Relaxed structures: CaNb2O6

In CaNb2O6, every Ca atom was replaced by Sr, Cd or Ba. Each began in the structure of CaNb2O6, and the atoms and the lattice relaxed within its symmetry.

CaNb2O6 (Pbcn), relaxed in r2SCAN (VASP):
{"group": "Pbcn", "cell": {"a": 15.019, "b": 5.783, "c": 5.223}, "sites": [["Ca", "4c", 0, 0.2229, 0.25], ["Nb", "8d", 0.1652, 0.3139, 0.8], ["O", "8d", 0.0886, 0.0979, 0.9043], ["O", "8d", 0.0998, 0.4312, 0.5102], ["O", "8d", 0.2429, 0.3596, 0.1245]]}

CaNb2O6 (Pbcn), relaxed in PBEsol (VASP):
{"group": "Pbcn", "cell": {"a": 14.961, "b": 5.763, "c": 5.193}, "sites": [["Ca", "4c", 0, 0.2208, 0.25], ["Nb", "8d", 0.1653, 0.3149, 0.799], ["O", "8d", 0.0882, 0.0982, 0.9046], ["O", "8d", 0.0998, 0.4295, 0.5059], ["O", "8d", 0.2427, 0.3609, 0.1234]]}

SrNb2O6 (Pbcn), relaxed in PBEsol (VASP):
{"group": "Pbcn", "cell": {"a": 15.381, "b": 5.885, "c": 5.273}, "sites": [["Nb", "8d", 0.1684, 0.3175, 0.8057], ["O", "8d", 0.0931, 0.1016, 0.8932], ["O", "8d", 0.1038, 0.4419, 0.5237], ["O", "8d", 0.2433, 0.3534, 0.1271], ["Sr", "4c", 0, 0.2339, 0.25]]}

CdNb2O6 (Pbcn), relaxed in r2SCAN (VASP):
{"group": "Pbcn", "cell": {"a": 14.864, "b": 5.893, "c": 5.141}, "sites": [["Cd", "4c", 0, 0.1938, 0.25], ["Nb", "8d", 0.1653, 0.3184, 0.7647], ["O", "8d", 0.0864, 0.1171, 0.893], ["O", "8d", 0.1036, 0.411, 0.4534], ["O", "8d", 0.2445, 0.3674, 0.091]]}

CdNb2O6 (Pbcn), relaxed in PBEsol (VASP):
{"group": "Pbcn", "cell": {"a": 14.816, "b": 5.875, "c": 5.117}, "sites": [["Cd", "4c", 0, 0.191, 0.25], ["Nb", "8d", 0.1655, 0.3202, 0.7631], ["O", "8d", 0.0861, 0.1186, 0.8933], ["O", "8d", 0.104, 0.4092, 0.4486], ["O", "8d", 0.2444, 0.3686, 0.0898]]}

BaNb2O6 (Pbcn), relaxed in PBEsol (VASP):
{"group": "Pbcn", "cell": {"a": 15.853, "b": 6.151, "c": 5.306}, "sites": [["Ba", "4c", 0, 0.2355, 0.25], ["Nb", "8d", 0.1714, 0.3204, 0.7915], ["O", "8d", 0.0963, 0.1156, 0.8667], ["O", "8d", 0.1109, 0.4499, 0.5123], ["O", "8d", 0.2454, 0.3429, 0.1054]]}

SrNb2O6 (Pbcn), held on the lattice of CaNb2O6, relaxed in r2SCAN (VASP):
{"group": "Pbcn", "cell": {"a": 15.019, "b": 5.782, "c": 5.224}, "sites": [["Nb", "8d", 0.1676, 0.3159, 0.8085], ["O", "8d", 0.0938, 0.092, 0.8999], ["O", "8d", 0.1, 0.4436, 0.5309], ["O", "8d", 0.2428, 0.3612, 0.1315], ["Sr", "4c", 0, 0.2346, 0.25]]}

SrNb2O6 (Pbcn), held on the lattice of CaNb2O6, relaxed in PBEsol (VASP):
{"group": "Pbcn", "cell": {"a": 14.96, "b": 5.764, "c": 5.193}, "sites": [["Nb", "8d", 0.1676, 0.3166, 0.8104], ["O", "8d", 0.0937, 0.0907, 0.9017], ["O", "8d", 0.0993, 0.4441, 0.5317], ["O", "8d", 0.2425, 0.3621, 0.1338], ["Sr", "4c", 0, 0.2349, 0.25]]}
